Relaxed structures: PbTiS3

Hydrostatic pressure was applied to PbTiS3. The atoms and the lattice relaxed at each pressure.

PbTiS3 (Pm-3m), unstable to distortion according to a learned potential, relaxed in revPBE (SIESTA):
{"group": "Pm-3m", "cell": {"a": 4.819}, "sites": [["Pb", "1a", 0, 0, 0], ["S", "3c", 0, 0.5, 0.5], ["Ti", "1b", 0.5, 0.5, 0.5]]}

PbTiS3 (Pm-3m), at 1.5 GPa, relaxed in r2SCAN (VASP):
{"group": "Pm-3m", "cell": {"a": 4.732}, "sites": [["Pb", "1a", 0, 0, 0], ["S", "3c", 0, 0.5, 0.5], ["Ti", "1b", 0.5, 0.5, 0.5]]}

PbTiS3 (Pm-3m), at 1.5 GPa, relaxed in PBEsol (Quantum ESPRESSO):
{"group": "Pm-3m", "cell": {"a": 4.675}, "sites": [["Pb", "1a", 0, 0, 0], ["S", "3c", 0, 0.5, 0.5], ["Ti", "1b", 0.5, 0.5, 0.5]]}

PbTiS3 (Pm-3m), at 1.5 GPa, relaxed in revPBE (SIESTA):
{"group": "Pm-3m", "cell": {"a": 4.788}, "sites": [["Pb", "1a", 0, 0, 0], ["S", "3c", 0, 0.5, 0.5], ["Ti", "1b", 0.5, 0.5, 0.5]]}

PbTiS3 (Pm-3m), at 3 GPa, relaxed in r2SCAN (VASP):
{"group": "Pm-3m", "cell": {"a": 4.707}, "sites": [["Pb", "1a", 0, 0, 0], ["S", "3c", 0, 0.5, 0.5], ["Ti", "1b", 0.5, 0.5, 0.5]]}

PbTiS3 (Pm-3m), at 3 GPa, relaxed in PBEsol (Quantum ESPRESSO):
{"group": "Pm-3m", "cell": {"a": 4.651}, "sites": [["Pb", "1a", 0, 0, 0], ["S", "3c", 0, 0.5, 0.5], ["Ti", "1b", 0.5, 0.5, 0.5]]}

PbTiS3 (Pm-3m), at 3 GPa, relaxed in revPBE (SIESTA):
{"group": "Pm-3m", "cell": {"a": 4.76}, "sites": [["Pb", "1a", 0, 0, 0], ["S", "3c", 0, 0.5, 0.5], ["Ti", "1b", 0.5, 0.5, 0.5]]}

PbTiS3 (Pm-3m), at 6 GPa, relaxed in r2SCAN (VASP):
{"group": "Pm-3m", "cell": {"a": 4.661}, "sites": [["Pb", "1a", 0, 0, 0], ["S", "3c", 0, 0.5, 0.5], ["Ti", "1b", 0.5, 0.5, 0.5]]}

PbTiS3 (Pm-3m), at 6 GPa, relaxed in PBEsol (Quantum ESPRESSO):
{"group": "Pm-3m", "cell": {"a": 4.607}, "sites": [["Pb", "1a", 0, 0, 0], ["S", "3c", 0, 0.5, 0.5], ["Ti", "1b", 0.5, 0.5, 0.5]]}

PbTiS3 (Pm-3m), at 6 GPa, relaxed in revPBE (SIESTA):
{"group": "Pm-3m", "cell": {"a": 4.707}, "sites": [["Pb", "1a", 0, 0, 0], ["S", "3c", 0, 0.5, 0.5], ["Ti", "1b", 0.5, 0.5, 0.5]]}
